Crystal record: Ti2RhNiAg2Al2 (Fmm2)

Ti2RhNiAg2Al2 was derived from Ti2RhNiCu2Al2 (P-4m2) by replacing Cu by Ag, then rearranging the Al and Ti atoms into a pattern of space group Fmm2.

Method
Our DFT code relaxed the cell in r2SCAN, with our DFT code's soft PAW datasets, plane waves to 500 eV, Gaussian smearing of 0.1 eV. That geometry also served for the hybrid HSE06 (our DFT code). A copy was also relaxed with PBEsol (our DFT code).

Computing times, on virtual CPUs of a shared AMD EPYC server
Method | k-points | One run
r2SCAN (our DFT code) | 5×5×5 | 1.9 min on 1 CPU
r2SCAN (VASP) | 5×5×5 | not given
PBEsol (our DFT code) | 5×5×5 | 66 s on 1 CPU
r2SCAN (our DFT code, second run) | 5×5×5 | 84 s on 1 CPU
HSE06 (our DFT code) | 5×5×5 | 93 s on 8 CPUs
One run is the wall time to compute the 16-atom cell from scratch, at fixed geometry with those k-points, plus any analysis of its bands, orbitals and charges, which differs between methods.

The properties listed below are for a state with no moment on Ni. HSE06 tends to make a metal's bands too wide and its moments too large, so a GGA is often nearer to measurement. The density of states is a broadened average over interpolated bands, and can be 20% or more from the value at the Fermi level itself.

Properties
Method | Formation energy (eV/atom) | Volume per atom (Å³) | Density of states within 0.4 eV of E_F (states/eV per atom)
r2SCAN | −0.330 | 15.06 | 0.57
HSE06 | n/a | n/a | 0.39
PBEsol | −0.343 | 14.82 | 0.65

It has no band gap in r2SCAN. It has none in HSE06 either. RPA@r2SCAN in the program VASP has no result, as it didn't converge within the allowed steps.

Stability
At 0 K, the machine-learned potential PET-OMat-S finds no imaginary vibration in a supercell of 64 atoms. In r2SCAN another ordering, of space group P-4m2, lies 59 meV/atom lower.

Structure
The crystal is orthorhombic (Fmm2). Its primitive cell in extended XYZ format, in Å:
16
Lattice="-4.3202 4.3429 0 -4.3202 -4.3429 0 4.3202 0 6.423" pbc="T T T"
Al 0 2.171 4.843
Al 0 -2.171 4.843
Al -6.48 0 1.478
Al 2.16 0 5.086
Ti -2.16 0 1.636
Ti -4.32 -2.171 1.579
Ti -4.32 2.171 1.579
Ti -2.16 0 4.713
Ni -0.027 0 0.091
Ni -4.293 0 0.091
Ag -2.16 2.097 6.342
Ag -2.16 -2.097 6.342
Ag 0.241 0 3.34
Ag -4.562 0 3.34
Rh -2.16 -2.028 3.041
Rh -2.16 2.028 3.041